Relaxed structures: Sn2S3Se

Sheets with different numbers of layers were taken from layered Sn2S3Se, stacked as in the bulk. Each sheet stands free in vacuum, and its atoms and in-plane lattice relaxed.

Sn2S3Se (P21/m), relaxed in r2SCAN+D3(BJ) (VASP):
{"group": "P2_1/m", "cell": {"a": 8.778, "b": 3.702, "c": 8.847, "beta": 93.2}, "sites": [["S", "2e", 0.164, 0.75, 0.577], ["S", "2e", 0.3397, 0.25, 0.9199], ["S", "2e", 0.4127, 0.25, 0.3268], ["Se", "2e", 0.0746, 0.75, 0.1618], ["Sn", "2e", 0.1265, 0.25, 0.378], ["Sn", "2e", 0.376, 0.75, 0.1239]]}

Sn2S3Se (P21/m), relaxed in rev-vdW-DF2 (Quantum ESPRESSO):
{"group": "P2_1/m", "cell": {"a": 8.762, "b": 3.736, "c": 8.831, "beta": 94.52}, "sites": [["S", "2e", 0.1675, 0.75, 0.5811], ["S", "2e", 0.3366, 0.25, 0.9159], ["S", "2e", 0.4163, 0.25, 0.3301], ["Se", "2e", 0.0702, 0.75, 0.1584], ["Sn", "2e", 0.127, 0.25, 0.3786], ["Sn", "2e", 0.3755, 0.75, 0.1236]]}

A sheet of Sn2S3Se (P21/m), 1 layer, relaxed in r2SCAN+D3(BJ) (VASP):
12
Lattice="3.7014 0 0 0 12.7875 0 0 0 16.2325" pbc="T T F"
Se 0.925 0.558 6.435
S 2.776 10.082 6.642
S 2.776 3.81 6.686
S 0.925 6.942 6.733
Sn 2.776 1.627 8.063
Sn 0.925 11.195 8.062
Sn 0.925 4.809 8.169
Sn 2.776 8.028 8.171
S 0.925 2.626 9.546
S 2.776 12.281 9.5
S 0.925 9.141 9.59
Se 2.776 5.878 9.798

A sheet of Sn2S3Se (P21/m), 1 layer, relaxed in rev-vdW-DF2 (Quantum ESPRESSO):
12
Lattice="3.7244 0 0 0 12.8634 0 0 0 16.2325" pbc="T T F"
Se 0.931 0.562 6.411
S 2.793 10.14 6.621
S 2.793 3.833 6.665
S 0.931 6.984 6.711
Sn 2.793 1.636 8.063
Sn 0.931 11.262 8.061
Sn 0.931 4.838 8.169
Sn 2.793 8.075 8.172
S 2.793 12.354 9.522
S 0.931 2.641 9.568
S 0.931 9.197 9.612
Se 2.793 5.912 9.821

A sheet of Sn2S3Se (P21/m), 2 layers, relaxed in r2SCAN+D3(BJ) (VASP):
24
Lattice="3.7028 0 0 0 12.7979 0 0 0 22.1891" pbc="T T F"
Se 0.926 0.549 6.414
S 2.777 3.783 6.596
S 0.926 6.964 6.643
S 2.777 10.111 6.61
Sn 2.777 1.624 8.037
Sn 0.926 4.808 8.05
Sn 0.926 11.208 8.049
Sn 2.777 8.037 8.094
S 0.926 2.652 9.49
S 0.926 9.134 9.537
S 2.777 12.295 9.488
Se 2.777 5.865 9.679
Se 0.926 7.017 12.51
S 0.926 0.587 12.701
S 2.777 3.748 12.652
S 2.777 10.23 12.699
Sn 2.777 1.674 14.141
Sn 0.926 4.845 14.095
Sn 2.777 8.074 14.139
Sn 0.926 11.257 14.152
S 2.777 5.918 15.547
S 0.926 2.771 15.579
S 0.926 9.099 15.593
Se 2.777 12.332 15.775

A sheet of Sn2S3Se (P21/m), 2 layers, relaxed in rev-vdW-DF2 (Quantum ESPRESSO):
24
Lattice="3.7315 0 0 0 12.8937 0 0 0 22.1891" pbc="T T F"
Se 0.933 0.552 6.433
S 2.799 3.807 6.611
S 2.799 10.184 6.635
S 0.933 7.02 6.665
Sn 2.799 1.634 8.079
Sn 0.933 4.842 8.083
Sn 2.799 8.097 8.14
Sn 0.933 11.293 8.091
S 0.933 2.672 9.552
S 0.933 9.206 9.605
S 2.799 12.388 9.554
Se 2.799 5.902 9.742
Se 0.933 7.076 12.447
S 0.933 0.59 12.635
S 2.799 3.772 12.584
S 2.799 10.306 12.637
Sn 0.933 4.881 14.049
Sn 2.799 1.685 14.098
Sn 2.799 8.136 14.106
Sn 0.933 11.344 14.11
S 2.799 5.958 15.525
S 0.933 2.794 15.554
S 0.933 9.171 15.578
Se 2.799 12.426 15.756
